Relaxed structures: MnFeB8

Films of MnFeB8 with (110) faces were cut to different thicknesses. Each has the bulk's composition, and bare surfaces. Indices refer to the conventional cell of the ordered crystal (P2/m). The in-plane lattice was held at the bulk's, and all atoms relaxed.

The (110) surface of MnFeB8 (P2/m), 5.0 Å film, spin-polarized, relaxed in PBE:
20
Lattice="5.307 0 0 -0.0056 5.4481 0 0 0 16.7085" pbc="T T F"
B 3.606 2.678 6.611
B 4.361 5.383 6.569
B 2.016 2.397 6.843
B 0.636 5.09 6.807
Fe 5.283 1.693 7.227
Mn 2.669 4.396 7.253
B 3.333 1.055 7.378
B 4.639 3.8 7.399
B 1.677 0.778 7.616
B 0.964 3.504 7.654
B 4.343 1.395 9.055
B 3.63 4.121 9.093
B 0.668 1.099 9.31
B 1.974 3.844 9.33
Mn 2.638 0.503 9.456
Fe 0.024 3.205 9.481
B 3.291 2.502 9.865
B 4.665 5.257 9.902
B 1.701 2.221 10.098
B 0.94 4.964 10.14

The (110) surface of MnFeB8 (P2/m), 7.5 Å film, spin-polarized, relaxed in PBE:
30
Lattice="5.307 0 0 -0.0056 5.4481 0 0 0 19.2044" pbc="T T F"
B 4.364 0.035 6.556
B 3.609 2.773 6.587
B 0.621 5.155 6.835
B 2.027 2.466 6.853
B 3.321 1.162 7.347
Fe 5.273 1.78 7.27
Mn 2.661 4.503 7.27
B 4.637 3.903 7.378
B 1.675 0.877 7.637
B 0.961 3.594 7.662
B 4.327 1.484 9.015
B 3.639 4.205 9.015
B 0.689 1.18 9.221
B 1.97 3.902 9.227
Mn 2.656 0.542 9.602
Fe 0 3.266 9.602
B 3.337 2.629 9.977
B 4.618 5.352 9.984
B 1.668 2.326 10.189
B 0.98 5.048 10.19
B 4.346 2.938 11.542
B 3.638 0.207 11.567
B 0.67 2.629 11.827
Mn 2.646 2.028 11.934
Fe 0.034 4.752 11.934
B 1.986 5.37 11.857
B 4.686 1.377 12.369
B 3.28 4.066 12.351
B 0.949 1.049 12.649
B 1.698 3.758 12.617

The (110) surface of MnFeB8 (P2/m), 10.0 Å film, relaxed in PBE (doubtful):
40
Lattice="5.307 0 0 -0.0056 5.4481 0 0 0 21.7004" pbc="T T F"
B 4.374 0.036 6.543
B 3.612 2.763 6.61
B 0.617 5.137 6.831
B 2.023 2.465 6.86
Fe 5.277 1.793 7.306
Mn 2.664 4.484 7.278
B 3.335 1.149 7.379
B 4.648 3.901 7.374
B 1.674 0.867 7.617
B 0.962 3.589 7.683
B 4.315 1.47 9.019
B 3.657 4.186 9.018
B 0.697 1.165 9.224
B 1.964 3.891 9.232
Mn 2.655 0.494 9.541
Fe 0.001 3.193 9.603
B 3.345 2.614 10.03
B 4.608 5.334 10.021
B 1.696 2.337 10.216
B 0.961 5.068 10.198
B 3.617 0.38 11.484
B 4.346 3.097 11.502
B 1.968 0.102 11.67
B 0.699 2.83 11.679
Fe -0.001 4.972 12.097
Mn 2.658 2.223 12.159
B 4.616 1.552 12.477
B 3.343 4.273 12.469
B 0.998 1.246 12.682
B 1.65 3.978 12.683
B 4.345 4.575 14.018
B 3.639 1.849 14.083
B 1.977 1.568 14.322
B 0.659 4.264 14.327
Fe 0.036 0.923 14.394
Mn 2.643 3.68 14.422
B 3.289 0.251 14.84
B 4.69 3.027 14.869
B 1.695 5.402 15.09
B 0.938 2.68 15.157
